Computed properties of Ga6SbBi5 (Pmm2)

The starting structure is that of GaBi (F-43m), with 1/6 of the Bi replaced by Sb in one ordered arrangement.

Method
The geometry is from r2SCAN (VASP, 450 eV cutoff) under symmetry constraints. Values from PBEsol (GPAW) and the machine-learned potential MACE-MPA-0 follow a separate relaxation.

Computing times, on virtual CPUs of a shared Intel Xeon server
Method | k-points | One run
r2SCAN (VASP) | 7×2×5 | not given
r2SCAN (GPAW) | 7×2×5 | 6.1 min on 8 CPUs
PBEsol (GPAW) | 7×2×5 | 3.1 min on 4 CPUs
SCAN (VASP) | 7×2×5 | not given
MACE-MPA-0 | n/a | under 1 s on 1 CPU
One run is the wall time to compute the 12-atom cell from scratch, at fixed geometry with those k-points, plus any analysis of its bands, orbitals and charges, which differs between methods.

The density of states is a broadened average over interpolated bands, and can be 20% or more from the value at the Fermi level itself.

Structure
The crystal is orthorhombic (Pmm2). Its primitive cell in POSCAR format:
Ga6SbBi5
1.0
4.4671 0 0
0 0 -13.4549
0 6.2881 0
Ga Sb Bi
6 1 5
Direct
0 0.5 0.2478
0 0.8385 0.2467
0.5 0 0.76
0 0.1615 0.2467
0.5 0.332 0.7479
0.5 0.668 0.7479
0 0 0.9994
0 0.3311 0.0012
0.5 0.5 0.5007
0 0.6689 0.0012
0.5 0.8358 0.5004
0.5 0.1642 0.5004

Stability
At 0 K, MACE-MPA-0 finds no imaginary vibration in a supercell of 48 atoms.

Properties
Formation energy (eV/atom): r2SCAN gives −0.051, PBEsol gives 0.006, MACE-MPA-0 gives −0.020
Volume per atom (Å³): r2SCAN gives 31.50, PBEsol gives 31.14, MACE-MPA-0 gives 32.06
Bulk modulus (GPa): MACE-MPA-0 gives 45
Density of states within 0.4 eV of E_F (states/eV per atom): r2SCAN gives 0.07, PBEsol gives 0.10

It has no band gap in r2SCAN.